Cubic V3In2N from first principles

This crystal was built from V3Ga2N (P4132) by replacing Ga by In.

PBEsol: plane-wave DFT (VASP), gave the structure
PET-OMat-S: machine-learned potential, relaxed for itself

Computing times, on virtual CPUs of a shared server
Method | k-points | One run
PBEsol (VASP) | 5×5×5 | 5.7 min on 6 CPUs
TPSS (VASP) | 5×5×5 | 4.7 min on 8 CPUs
PET-OMat-S | n/a | 1 s on 1 CPU
One run is the wall time to compute the 24-atom cell from scratch, at fixed geometry with those k-points, plus any analysis of its bands, orbitals and charges, which differs between methods.

data_V3In2N
_symmetry_space_group_name_H-M 'P4132'
_symmetry_Int_Tables_number 213
_cell_length_a 6.884
_cell_length_b 6.884
_cell_length_c 6.884
_cell_angle_alpha 90
_cell_angle_beta 90
_cell_angle_gamma 90
loop_
_atom_site_label
_atom_site_fract_x
_atom_site_fract_y
_atom_site_fract_z
N1 0.375 0.375 0.375
V1 0.125 0.2119 0.4619
In1 0.0647 0.0647 0.0647

At 0 K, PET-OMat-S finds it unstable, with imaginary vibration at the zone centre (down to 79i cm⁻¹).

Property | Method and value
Formation energy (eV/atom) | PBEsol gives −0.218, PET-OMat-S gives −0.128
Volume per atom (Å³) | PBEsol gives 13.59, PET-OMat-S gives 14.17
Bulk modulus (GPa) | PET-OMat-S gives 155

It has no band gap in PBEsol.